Monoclinic SbAlNP from first principles

SbAlNP was derived from GaAlNP (Cm; itself made from GaN by substitution) by replacing Ga by Sb.

How was it computed?
The geometry is from PBEsol (VASP, 520 eV cutoff) under symmetry constraints. Values from the machine-learned potential PET-OMat-S follow a separate relaxation.

Computing times, on virtual CPUs of a shared Intel Xeon server
Method | k-points | One run
PBEsol (VASP) | 9×9×4 | 3.9 min on 2 CPUs
LAK (VASP) | 9×9×4 | 11 min on 2 CPUs
HSE06 (VASP) | 5×5×2 | 6.1 min on 16 CPUs
PET-OMat-S | n/a | under 1 s on 1 CPU
One run is the wall time to compute the 12-atom cell from scratch, at fixed geometry with those k-points, plus any analysis of its bands, orbitals and charges, which differs between methods.

An atom moved by 1.1 Å as the cell relaxed, so its bonds may not be those that it was built with. The cell's proportions changed by 39% as it relaxed. A machine-learned potential finds that this structure, once disturbed, distorts and gains at least 43 meV per atom. The formation energy's elemental references include orthorhombic P. The density of states is a broadened average over interpolated bands, and can be 20% or more from the value at the Fermi level itself.

Where are the atoms?
data_SbAlNP
_symmetry_space_group_name_H-M 'Cm'
_symmetry_Int_Tables_number 8
_cell_length_a 13.083
_cell_length_b 3.299
_cell_length_c 10.808
_cell_angle_alpha 90
_cell_angle_beta 111.87
_cell_angle_gamma 90
loop_
_atom_site_label
_atom_site_fract_x
_atom_site_fract_y
_atom_site_fract_z
N1 0.2415 0 0.4522
N2 0.9843 0 0.3753
N3 0.9303 0 0.6444
Al1 0.7781 0 0.5327
Al2 0.0393 0 0.5674
Al3 0.1074 0 0.3143
P1 0.671 0 0.6743
P2 0.5966 0 0.1554
P3 0.4205 0 0.065
Sb1 0.3694 0 0.2721
Sb2 0.437 0 0.7799
Sb3 0.6746 0 0.9171

What is known of its stability?
At 0 K, PET-OMat-S finds it unstable, with imaginary vibration at the zone centre (down to 34i cm⁻¹).

What does the calculation predict?
Formation energy (eV/atom): PBEsol gives −0.260, PET-OMat-S gives −0.239
Volume per atom (Å³): PBEsol gives 18.04, PET-OMat-S gives 19.18
Density of states within 0.4 eV of E_F (states/eV per atom): PBEsol gives 0.20

It has no band gap in PBEsol, and the states at the Fermi level are mainly P p and Sb p.